Crystal record: TaV3Sn4 (Amm2)

TaV3Sn4 was derived from VSn (I4/mmm) by replacing 25% of the V by Ta in an ordered pattern.

How was it computed?
r2SCAN: meta-GGA DFT, gave the structure
PBEsol: plane-wave DFT, relaxed for itself
PET-OMat-S: machine-learned potential, relaxed for itself

Computing times, on virtual CPUs of a shared Intel Xeon server
Method | k-points | One run
r2SCAN | 9×9×9 | 2.9 min on 2 CPUs
PBEsol | 9×9×9 | 4.9 min on 1 CPU
r2SCAN+SOC | 9×9×9 | 3.8 min on 4 CPUs
PET-OMat-S | n/a | under 1 s on 1 CPU
One run is the wall time to compute the 8-atom cell from scratch, at fixed geometry with those k-points, plus any analysis of its bands, orbitals and charges, which differs between methods.

The density of states is a broadened average over interpolated bands, and can be 20% or more from the value at the Fermi level itself.

Where are the atoms?
The crystal is orthorhombic (Amm2). Its primitive cell in extended XYZ format, in Å:
8
Lattice="-3.2647 -3.2647 0 -3.2674 3.2674 0 -1.6337 1.6337 -7.4885" pbc="T T T"
Ta -4.9 1.635 -4.392
V -1.634 1.634 -4.293
V -3.266 0.001 -3.105
V -3.267 3.267 -3.109
Sn -4.9 1.635 -1.449
Sn -1.634 1.634 -1.463
Sn -3.266 0.001 -6.069
Sn -3.267 3.267 -6.074

What does the calculation predict?
Property | Method and value
Formation energy (eV/atom) | r2SCAN gives 0.020, PBEsol gives −0.022, PET-OMat-S gives 0.015
Volume per atom (Å³) | r2SCAN gives 19.97, PBEsol gives 19.56, PET-OMat-S gives 20.47
Bulk modulus (GPa) | PBEsol gives 112, PET-OMat-S gives 91
Density of states within 0.4 eV of E_F (states/eV per atom) | r2SCAN gives 0.74, PBEsol gives 0.76
Shear modulus (GPa) | PBEsol gives 53, PET-OMat-S gives 43

It has no band gap in r2SCAN, and the states at the Fermi level are mainly V d.

What is known of its stability?
At 0 K, r2SCAN finds no imaginary vibration at the zone centre. Its r2SCAN energy of mixing from VSn and TaSn in the I4/mmm structure is +23 meV/atom.